V3NiAl2B (Fd-3m)

The starting structure is that of Ti3NiAl2C (Fd-3m), with Ti replaced by V, and C replaced by B.

VASP relaxed the atoms and the lattice in PBE, with PBE PAW potentials (B, Al, V_pv, Ni_pv), a 520 eV cutoff, Gaussian smearing of 0.1 eV and 4×4×4 k-points along the computed cell's own vectors. The spins are collinear and spin–orbit coupling is left out, so no moment has an orbital part. An atom's moment is the part within a sphere round it, so the atoms' moments needn't add up to the cell's.

Computing times, on virtual CPUs of a shared server
Method | k-points | Work | Runs | Total CPU time
PBE (VASP) | 4×4×4 | 1 cell of 28 atoms, relaxed | 3 | 75 min
A total includes any relaxation, mostly from another method's geometry, and further runs for band edges, spin states, other properties or references, whose cells and meshes can differ.

The PBE formation energy is against the pure elements, each relaxed by the same method, and has no fitted corrections. In a test on known compounds, such values lay typically 0.05 eV per atom from measured enthalpies, and over 0.18 in one case of ten. It doesn't show whether the crystal is stable against other compounds.

The crystal is cubic, Fd-3m (No. 227, origin choice 1), with a = 11.171 Å. These and the sites are of the conventional cell, and the computed one has 28 atoms.

Element | Site | Position | Spin moment in PBE (μB)
B | 16d | 0.1250, 0.1250, 0.6250 | 0.00
Al | 32e | 0.1633, 0.1633, 0.3367 | 0.00
V | 48f | 0, 0, 0.3114 | 0.00
Ni | 16c | 0.1250, 0.1250, 0.1250 | 0.00

Property | Method and value
Net spin moment of the 28-atom cell | PBE gives 0.00 μB
Formation energy | PBE gives −0.426 eV/atom
Volume | PBE gives 12.45 Å³ per atom

In PBE the state given has no atom with a moment of 0.1 μB or more, and no gap or one of under 0.1 eV. Its spins started with sizes of 2.5 μB on V and 1.5 μB on Ni. The crystal was relaxed from a start with parallel spins. No antiparallel start was tried, and one might keep its moments. The relaxation kept the symmetry of the atoms and their starting spins. Any distortions of under 0.02 Å were then averaged out.